Ca2ScCu9 (C2/m)

The starting structure is a calculated one from the Alexandria database (agm003538201).

Method
Structure relaxed by r2SCAN in our DFT code. Also run on that structure: the hybrid HSE06 (our DFT code). Relaxed separately: PBEsol (our DFT code) and the machine-learned potential MACE-MPA-0.

Computing times, on virtual CPUs of a shared AMD EPYC server
Method | k-points | One run
r2SCAN (our DFT code) | 8×8×4 | 95 s on 2 CPUs
r2SCAN (VASP) | 8×8×4 | not given
PBEsol (our DFT code) | 8×8×4 | 1.7 min on 1 CPU
r2SCAN+D3(BJ)-ATM (our DFT code) | 8×8×4 | 1.8 min on 1 CPU
HSE06 (our DFT code) | 8×8×4 | 1.8 min on 12 CPUs
MACE-MPA-0 | n/a | under 1 s on 1 CPU
One run is the wall time to compute the 12-atom cell from scratch, at fixed geometry with those k-points, plus any analysis of its bands, orbitals and charges, which differs between methods.

The relaxed crystal lies within 0.1 Å of the higher symmetry R-3m. In a test of crystals so near a higher symmetry, about one in twenty had stopped over 1 meV per atom short of its minimum. HSE06 tends to make a metal's bands too wide and its moments too large, so a GGA is often nearer to measurement. The density of states is a broadened average over interpolated bands, and can be 20% or more from the value at the Fermi level itself.

Properties
Formation energy (eV/atom): r2SCAN gives −0.103, PBEsol gives −0.106, MACE-MPA-0 gives −0.108
Volume per atom (Å³): r2SCAN gives 15.19, PBEsol gives 14.89, MACE-MPA-0 gives 15.90
Bulk modulus (GPa): PBEsol gives 99, MACE-MPA-0 gives 79
Density of states within 0.4 eV of E_F (states/eV per atom): r2SCAN gives 0.52, HSE06 gives 0.41, PBEsol gives 0.54
Shear modulus (GPa): PBEsol gives 41, MACE-MPA-0 gives 29
Debye temperature from elasticity (K): PBEsol gives 340, MACE-MPA-0 gives 289
Highest phonon at Γ (cm⁻¹): PBEsol gives 285, MACE-MPA-0 gives 245

It has no band gap in r2SCAN. It has none in HSE06 either.

Stability
At 0 K, PBEsol finds no imaginary vibration at the zone centre.

Structure
The crystal is monoclinic (C2/m). Its primitive cell in extended XYZ format, in Å:
12
Lattice="2.5032 -4.3397 0.0063 5.0099 0.002 0.0063 -2.4938 1.4398 8.3768" pbc="T T T"
Ca 0.005 -0.003 3.509
Ca 5.015 -2.895 4.88
Sc 0 0 0
Cu 2.51 -1.449 4.195
Cu 0.007 -0.004 8.352
Cu 5.012 -2.894 0.037
Cu 3.749 -2.165 2.006
Cu 1.27 -0.733 6.383
Cu 2.508 -0.01 2.005
Cu 2.511 -2.888 6.385
Cu 1.263 -2.167 2.005
Cu 3.756 -0.731 6.385